Relaxed structures: Cd3ZnTe4

In Cd3ZnTe4, every Te atom was replaced by S or Se. Each began in the structure of Cd3ZnTe4, and the atoms and the lattice relaxed within its symmetry.

Cd3ZnTe4 (Cm), relaxed in PBE (GPAW):
{"group": "Cm", "cell": {"a": 17.013, "b": 4.574, "c": 15.872, "beta": 117.72}, "sites": [["Cd", "2a", 0.0039, 0.5, 0.5867], ["Cd", "2a", 0.0062, 0, 0.3384], ["Cd", "2a", 0.2487, 0.5, 0.0361], ["Cd", "2a", 0.2497, 0, 0.2962], ["Cd", "2a", 0.4963, 0.5, 0.8295], ["Cd", "2a", 0.4982, 0, 0.0808], ["Te", "2a", 0.1861, 0, 0.9148], ["Te", "2a", 0.1868, 0.5, 0.1757], ["Te", "2a", 0.1946, 0.5, 0.6812], ["Te", "2a", 0.1952, 0, 0.4424], ["Te", "2a", 0.428, 0, 0.8799], ["Te", "2a", 0.4297, 0.5, 0.6298], ["Te", "2a", 0.4374, 0.5, 0.1373], ["Te", "2a", 0.4387, 0, 0.387], ["Zn", "2a", 0.2493, 0, 0.7872], ["Zn", "2a", 0.251, 0.5, 0.5471]]}

Cd3ZnS4 (Cm), relaxed in PBE (GPAW):
{"group": "Cm", "cell": {"a": 15.173, "b": 4.087, "c": 14.218, "beta": 117.85}, "sites": [["Cd", "2a", 0.0045, 0.5, 0.5877], ["Cd", "2a", 0.007, 0, 0.3391], ["Cd", "2a", 0.2479, 0.5, 0.0344], ["Cd", "2a", 0.2497, 0, 0.2976], ["Cd", "2a", 0.4948, 0.5, 0.8283], ["Cd", "2a", 0.4976, 0, 0.0799], ["S", "2a", 0.1859, 0, 0.9113], ["S", "2a", 0.1873, 0.5, 0.1754], ["S", "2a", 0.1967, 0.5, 0.6821], ["S", "2a", 0.1974, 0, 0.4463], ["S", "2a", 0.4259, 0, 0.8787], ["S", "2a", 0.4281, 0.5, 0.6287], ["S", "2a", 0.4375, 0.5, 0.138], ["S", "2a", 0.4394, 0, 0.388], ["Zn", "2a", 0.249, 0, 0.786], ["Zn", "2a", 0.2514, 0.5, 0.5485]]}
